Relaxed structures: Rb2As2SSe3

One point defect at a time was put into Rb2As2SSe3: Se-on-S antisite; S interstitial. The perfect cell has 32 atoms. Its lattice was held, and the atoms relaxed.

Rb2As2SSe3 (P1), relaxed in HSE06:
32
Lattice="-7.9586 -3.1153 6.2209 8.4271 -6.3958 0.2006 2.0854 10.5493 6.1474" pbc="T T T"
Se 3.213 -3.402 1.65
As 5.531 -3.964 2.154
As 3.443 -1.102 2.613
Se -0.925 -1.638 2.808
Se 5.8 -1.42 2.89
S 3.851 1.695 3.984
S 5.554 -4.919 4.103
Rb 0.535 1.283 4.393
Rb 2.238 -5.331 4.512
Rb 7.26 1.501 4.475
Rb 3.569 4.218 6.14
Rb -1.453 -2.614 6.177
Rb 5.271 -2.396 6.259
Se 0.219 3.883 6.832
Se -4.803 -2.95 6.868
Se 6.944 4.101 6.913
Se 1.922 -2.732 6.95
Se -1.427 6.929 7.716
Se -6.449 0.097 7.752
Se 0.276 0.315 7.834
As 0.892 6.367 8.219
As -4.13 -0.465 8.256
As 2.595 -0.247 8.338
As 0.506 2.615 8.797
As 2.208 -3.999 8.916
As 7.23 2.833 8.879
Se -3.861 2.079 8.992
Se 2.863 2.297 9.074
S 0.914 5.412 10.168
S 2.617 -1.202 10.287
Rb -2.401 5 10.577
Rb 2.335 1.321 12.443

Rb2As2SSe3 (P1), relaxed in PBEsol:
32
Lattice="-7.7366 -3.1217 5.9634 8.2582 -6.3202 0.32 2.1061 10.3873 5.9035" pbc="T T T"
Se 3.073 -3.336 1.657
As 5.385 -3.971 2.036
As -3.143 -1.21 2.554
As 3.447 -0.993 2.699
Se -0.799 -1.639 2.765
Se 5.791 -1.422 2.91
S 3.846 1.581 3.835
S 5.514 -4.956 4.01
Rb 0.58 1.226 4.225
Rb 2.248 -5.311 4.4
Rb 7.17 1.443 4.37
Rb -1.362 -2.656 6.017
Rb 3.559 4.098 5.988
Rb 5.227 -2.439 6.163
Se -4.663 -2.953 6.613
Se 0.259 3.801 6.583
Se 6.849 4.019 6.728
Se 1.927 -2.736 6.758
Se -6.332 0.08 7.445
Se -1.411 6.834 7.415
Se 0.258 0.297 7.59
As -4.02 -0.555 7.824
As 0.902 6.199 7.795
As 2.57 -0.338 7.969
As -5.958 2.423 8.488
As 0.632 2.64 8.633
Se -3.614 1.994 8.698
Se 2.975 2.211 8.843
S 1.03 5.214 9.768
S 2.699 -1.323 9.943
Rb -2.235 4.859 10.159
Rb 2.412 1.194 12.096

Rb2As2SSe3 (P1), relaxed in r2SCAN:
32
Lattice="-7.8661 -3.2829 6.0453 8.2005 -6.3438 0.2287 2.2097 10.6677 5.9393" pbc="T T T"
Se 3.058 -3.369 1.66
As 5.379 -4.041 2.106
As -3.171 -1.401 2.522
Se -0.801 -1.699 2.601
As 3.448 -1.086 2.61
Se 5.818 -1.383 2.688
S 3.866 1.788 3.964
S 5.448 -4.872 4.105
Rb 0.609 1.206 4.248
Rb 7.228 1.522 4.335
Rb 2.19 -5.454 4.388
Rb -1.576 -2.516 5.934
Rb 3.462 4.46 5.881
Rb 5.043 -2.2 6.022
Se -4.882 -3.084 6.716
Se 0.156 3.891 6.663
Se 1.738 -2.768 6.804
Se 6.775 4.207 6.751
Se -1.352 6.983 7.511
Se -6.39 0.008 7.564
Se 0.23 0.323 7.652
As -4.068 -0.664 8.011
As 0.97 6.311 7.958
As 2.551 -0.348 8.099
As -6 2.291 8.515
Se -3.63 1.994 8.593
As 0.62 2.607 8.602
Se 2.99 2.31 8.681
S 1.038 5.48 9.957
S 2.62 -1.179 10.097
Rb -2.219 4.898 10.24
Rb 2.215 1.492 12.014

Rb2As2SSe3 (P1), relaxed in r2SCAN+rVV10:
32
Lattice="-7.7264 -3.3031 5.8802 8.0119 -6.2878 0.22 2.191 10.6143 5.738" pbc="T T T"
Se 2.91 -3.346 1.67
As 5.253 -3.994 2.012
Se -0.755 -1.71 2.475
As -3.128 -1.382 2.481
Se 5.73 -1.375 2.55
As 3.358 -1.046 2.556
S -1.078 -5.165 3.931
S 3.881 1.793 3.86
S 5.408 -4.83 4.006
Rb 0.686 1.112 4.151
Rb 7.171 1.447 4.226
Rb 2.212 -5.511 4.297
Rb -1.63 -2.458 5.73
Rb 3.329 4.501 5.659
Rb 4.855 -2.122 5.804
Se 0.082 3.846 6.419
Se -4.877 -3.113 6.49
Se 6.567 4.181 6.494
Se 1.608 -2.778 6.565
Se -1.384 6.933 7.333
Se -6.343 -0.026 7.404
Se 0.142 0.31 7.479
As -4 -0.674 7.746
As 0.959 6.285 7.675
As 2.486 -0.338 7.821
Se -3.523 1.945 8.284
As -5.895 2.274 8.29
Se 2.963 2.281 8.359
As 0.59 2.609 8.365
S 2.64 -1.174 9.815
Rb -2.082 4.768 9.96
Rb 2.088 1.533 11.613

A neutral Se-on-S antisite in Rb2As2SSe3 (P1), 32-atom cell, relaxed in HSE06:
32
Lattice="-7.9586 -3.1153 6.2209 8.4271 -6.3958 0.2006 2.0854 10.5493 6.1474" pbc="T T T"
Se 3.197 -3.403 1.639
As 5.52 -3.916 2.143
As 3.409 -1.072 2.62
Se -0.974 -1.636 2.83
Se 5.766 -1.437 2.906
Se 3.911 1.616 4.037
S 5.55 -4.915 4.074
Rb 0.48 1.284 4.426
Rb 2.257 -5.329 4.513
Rb 7.396 1.437 4.51
Rb -1.455 -2.622 6.202
Rb 3.561 4.29 6.191
Rb 5.267 -2.407 6.278
Se 0.215 3.862 6.804
Se 6.947 4.056 6.845
Se -4.81 -2.948 6.854
Se 1.925 -2.738 6.913
Se -1.431 6.902 7.734
Se -6.48 0.092 7.761
Se 0.283 0.296 7.864
As -4.151 -0.433 8.19
As 0.903 6.418 8.243
As 2.628 -0.19 8.332
As 0.474 2.617 8.776
As 7.177 2.84 8.833
As 2.183 -3.982 8.886
Se -3.892 2.055 8.998
Se 2.838 2.301 9.09
S 0.952 5.426 10.172
S 2.707 -1.185 10.26
Rb -2.345 4.968 10.589
Rb 2.328 1.316 12.456

A neutral Se-on-S antisite in Rb2As2SSe3 (P1), 32-atom cell, relaxed in PBEsol:
32
Lattice="-7.7366 -3.1217 5.9634 8.2582 -6.3202 0.32 2.1061 10.3873 5.9035" pbc="T T T"
Se 3.053 -3.355 1.637
As 5.361 -3.981 2.003
As -3.175 -1.212 2.533
As 3.446 -0.994 2.725
Se -0.831 -1.647 2.774
Se 5.787 -1.458 2.901
Se 3.895 1.557 3.932
S 5.493 -4.972 3.979
Rb 0.521 1.235 4.238
Rb 2.247 -5.307 4.406
Rb 7.291 1.376 4.392
Rb -1.372 -2.659 6.033
Rb 3.547 4.213 6.045
Rb 5.227 -2.446 6.158
Se -4.673 -2.953 6.639
Se 0.254 3.796 6.581
Se 1.93 -2.72 6.735
Se 6.853 3.979 6.688
Se -1.425 6.811 7.423
Se -6.362 0.099 7.457
Se 0.261 0.288 7.609
As -4.052 -0.523 7.782
As 0.894 6.211 7.803
As 2.591 -0.303 7.93
As -5.955 2.464 8.477
As 0.621 2.639 8.629
Se -3.623 1.99 8.695
Se 2.969 2.211 8.842
S 1.048 5.215 9.77
S 2.776 -1.311 9.894
Rb -2.195 4.846 10.168
Rb 2.413 1.186 12.096

A neutral Se-on-S antisite in Rb2As2SSe3 (P1), 32-atom cell, relaxed in r2SCAN:
32
Lattice="-7.8661 -3.2829 6.0453 8.2005 -6.3438 0.2287 2.2097 10.6677 5.9393" pbc="T T T"
Se 3.036 -3.37 1.65
As 5.368 -3.983 2.082
Se -0.866 -1.698 2.629
As 3.409 -1.057 2.625
Se 5.782 -1.41 2.707
S -1.128 -5.166 4.011
Se 3.933 1.702 4.027
S 5.447 -4.868 4.062
Rb 0.559 1.206 4.286
Rb 2.21 -5.45 4.402
Rb 7.375 1.452 4.374
Rb 3.449 4.523 5.918
Rb -1.576 -2.53 5.966
Rb 5.041 -2.215 6.042
Se 0.155 3.874 6.627
Se -4.892 -3.089 6.705
Se 6.772 4.167 6.674
Se 1.746 -2.776 6.769
Se -1.366 6.961 7.532
Se -6.418 -0.002 7.58
Se 0.243 0.303 7.687
As -4.091 -0.643 7.949
As 0.98 6.387 7.976
As 2.597 -0.275 8.095
As -1.04 9.287 8.417
As -6.021 2.306 8.486
Se -3.654 1.959 8.597
As 0.58 2.619 8.575
Se 2.962 2.314 8.695
S 2.721 -1.156 10.07
Rb -2.153 4.852 10.249
Rb 2.202 1.483 12.024

A neutral Se-on-S antisite in Rb2As2SSe3 (P1), 32-atom cell, relaxed in r2SCAN+rVV10:
32
Lattice="-7.7264 -3.3031 5.8802 8.0119 -6.2878 0.22 2.191 10.6143 5.738" pbc="T T T"
Se 2.879 -3.339 1.665
As 5.223 -3.963 1.971
Se -0.805 -1.704 2.494
As -3.185 -1.358 2.454
Se 5.71 -1.397 2.562
As 3.341 -1.02 2.589
S -1.052 -5.152 3.916
Se 3.939 1.716 3.929
S 5.394 -4.837 3.953
Rb 0.629 1.111 4.178
Rb 2.217 -5.5 4.312
Rb 7.305 1.385 4.269
Rb 3.318 4.57 5.686
Rb -1.631 -2.477 5.752
Rb 4.861 -2.145 5.816
Se 0.085 3.835 6.394
Se 6.561 4.149 6.432
Se -4.892 -3.112 6.503
Se 1.619 -2.775 6.545
Se -6.371 -0.022 7.421
Se -1.413 6.923 7.358
Se 0.157 0.297 7.515
As -4.035 -0.673 7.682
As 0.947 6.335 7.679
As 2.523 -0.289 7.803
Se -3.523 1.918 8.28
As -5.887 2.292 8.275
As 0.576 2.621 8.349
Se 2.956 2.292 8.366
S 2.73 -1.158 9.781
Rb -2.031 4.732 9.975
Rb 2.076 1.521 11.613

A neutral S interstitial in Rb2As2SSe3 (P1), 32-atom cell, relaxed in HSE06:
33
Lattice="-7.9586 -3.1153 6.2209 8.4271 -6.3958 0.2006 2.0854 10.5493 6.1474" pbc="T T T"
Se 3.275 -3.354 1.649
As 5.625 -3.795 2.118
As -3.011 -1.141 2.51
Se -0.679 -1.473 2.556
As 3.428 -1.049 2.58
Se 5.796 -1.293 2.883
S -0.636 -4.526 3.793
S 3.818 1.739 3.968
S 5.703 -4.751 4.074
Rb 0.575 1.268 4.278
Rb 2.557 -5.531 4.432
Rb 7.131 1.769 4.392
Rb -1.503 -2.376 6.138
Rb 3.597 4.179 6.194
Rb 5.299 -2.312 6.261
Se -4.794 -2.905 6.827
Se 1.923 -2.903 6.878
Se 7.002 4.23 6.897
Se 0.158 3.94 7.317
Se 0.135 0.223 7.546
Se -6.434 0.084 7.678
As 0.779 6.32 7.783
Se -1.482 7.046 7.822
As 2.314 -0.591 7.952
As -4.129 -0.424 8.239
As -6.247 2.359 8.752
Se -3.896 2.097 9.026
Se 3.08 2.329 9.026
As 0.778 2.548 9.22
S 2.383 -1.339 10.025
Rb -2.779 5.143 10.576
S 0.545 4.371 10.729
Rb 2.368 1.387 12.308

A neutral S interstitial in Rb2As2SSe3 (P1), 32-atom cell, relaxed in PBEsol:
33
Lattice="-7.7366 -3.1217 5.9634 8.2582 -6.3202 0.32 2.1061 10.3873 5.9035" pbc="T T T"
Se 3.082 -3.299 1.607
As 5.413 -3.845 1.867
Se -0.745 -1.534 2.547
As 3.417 -0.977 2.675
As 5.19 -7.287 2.781
Se 5.769 -1.389 2.925
S 5.574 -4.937 3.838
S -0.795 -4.283 3.835
S 3.838 1.619 3.817
Rb 0.617 1.241 4.102
Rb 2.281 -5.426 4.337
Rb 7.136 1.587 4.303
Rb 3.478 4.125 5.984
Rb 5.289 -2.495 6.155
Rb -1.406 -2.337 6.221
Se -4.649 -2.942 6.59
Se 1.962 -2.854 6.611
Se 6.876 4.161 6.582
Se 0.159 3.786 7.192
Se -1.575 6.943 7.328
Se -6.359 0.053 7.376
Se 0.351 0.273 7.354
As 0.705 6.299 7.517
As 2.597 -0.482 7.724
As -4.051 -0.507 7.811
As 2.228 -3.892 8.738
Se -3.699 2.001 8.713
Se 3.275 2.07 8.677
As 0.93 2.35 8.972
S 2.652 -1.372 9.76
Rb -2.28 4.964 10.069
S 0.904 4.253 10.587
Rb 2.488 1.26 11.951

A neutral S interstitial in Rb2As2SSe3 (P1), 32-atom cell, relaxed in r2SCAN:
33
Lattice="-7.8661 -3.2829 6.0453 8.2005 -6.3438 0.2287 2.2097 10.6677 5.9393" pbc="T T T"
Se 3.147 -3.336 1.675
As 5.505 -3.871 2.066
Se -0.629 -1.574 2.409
As -2.959 -1.195 2.477
As 3.448 -1.029 2.578
Se 5.833 -1.281 2.719
S -0.621 -4.573 3.684
S 3.848 1.857 3.962
S 5.605 -4.761 4.056
Rb 0.674 1.179 4.174
Rb 2.472 -5.662 4.346
Rb 7.118 1.735 4.324
Rb -1.594 -2.357 5.909
Rb 5.064 -2.167 6.029
Rb 3.495 4.45 5.959
Se 1.747 -2.944 6.637
Se -4.822 -3.057 6.665
Se 6.875 4.347 6.696
Se 0.069 3.954 7.127
Se 0.008 0.245 7.42
Se -6.385 -0.017 7.51
As 0.788 6.337 7.491
Se -1.459 7.127 7.61
As 2.218 -0.582 7.698
As -4.051 -0.557 8.022
As -6.093 2.288 8.486
Se 3.148 2.322 8.612
Se -3.722 2.026 8.652
As 0.864 2.558 8.973
S 2.424 -1.285 9.773
Rb -2.53 5.031 10.239
S 0.778 4.437 10.518
Rb 2.332 1.457 11.929

A neutral S interstitial in Rb2As2SSe3 (P1), 32-atom cell, relaxed in r2SCAN+rVV10:
33
Lattice="-7.7264 -3.3031 5.8802 8.0119 -6.2878 0.22 2.191 10.6143 5.738" pbc="T T T"
Se 3.04 -3.317 1.717
As 5.411 -3.834 2
Se -0.559 -1.583 2.278
As -2.872 -1.151 2.452
As 3.39 -0.99 2.549
Se 5.782 -1.271 2.612
S -0.491 -4.552 3.481
S 3.869 1.872 3.858
S 5.551 -4.734 3.986
Rb 0.752 1.119 4.114
Rb 2.453 -5.751 4.266
Rb 7.072 1.639 4.263
Rb -1.631 -2.387 5.662
Rb 4.86 -2.087 5.836
Rb 3.368 4.49 5.759
Se 1.62 -2.947 6.358
Se -4.788 -3.099 6.457
Se 6.685 4.331 6.455
Se -0.005 3.926 6.848
As 0.715 6.316 7.174
Se -0.158 0.237 7.266
As 2.098 -0.521 7.395
Se -6.347 -0.05 7.355
Se -1.505 7.099 7.492
As -3.98 -0.555 7.756
Se 3.029 2.219 8.251
Se -3.643 1.993 8.358
As 1.992 -3.993 8.458
As 0.76 2.543 8.7
S 2.453 -1.263 9.435
Rb -2.396 4.862 9.977
S 0.888 4.465 10.216
Rb 2.242 1.486 11.545
